MoRuPd6 (I4mm)

MoRuPd6 was derived from MoFePd6 (I4mm; itself made from MnPd3 by substitution) by replacing Fe by Ru.

How was it computed?
Structure relaxed by PBE in the program GPAW. Relaxed separately: the machine-learned potential PET-OMat-S.

Computing times, on virtual CPUs of a shared server
Method | k-points | One run
PBE (GPAW) | 11×11×11 | 24 min on 8 CPUs
PET-OMat-S | n/a | under 1 s on 1 CPU
One run is the wall time to compute the 8-atom cell from scratch, at fixed geometry with those k-points, plus any analysis of its bands, orbitals and charges, which differs between methods.

The density of states is a broadened average over interpolated bands, and can be 20% or more from the value at the Fermi level itself. The spins were started parallel, and another order may lie lower.

Where are the atoms?
The crystal is tetragonal (I4mm). Its primitive cell in extended XYZ format, in Å:
8
Lattice="-1.9564 1.9564 7.8988 1.9564 -1.9564 7.8988 1.9564 1.9564 -7.8988" pbc="T T T"
Ru 0 0 2.019
Mo 0 0 13.806
Pd 0 0 5.943
Pd 0 0 9.838
Pd 0 1.956 7.862
Pd 1.956 0 7.862
Pd 1.956 0 3.981
Pd 0 1.956 3.981

What is known of its stability?
At 0 K, PET-OMat-S finds no imaginary vibration in a supercell of 64 atoms. In PBE it is unstable against its elements.

What does the calculation predict?
Property | Method and value
Formation energy (eV/atom) | PBE gives 0.082, PET-OMat-S gives 0.076
Spin moment per atom (μB) | PBE gives 0.21
Volume per atom (Å³) | PBE gives 15.12, PET-OMat-S gives 15.04
Bulk modulus (GPa) | PET-OMat-S gives 188
Density of states at E_F (states/eV per atom) | PBE gives 1.17

It has no band gap in PBE, and the states at the Fermi level are mainly Pd d, Ru d and Mo d.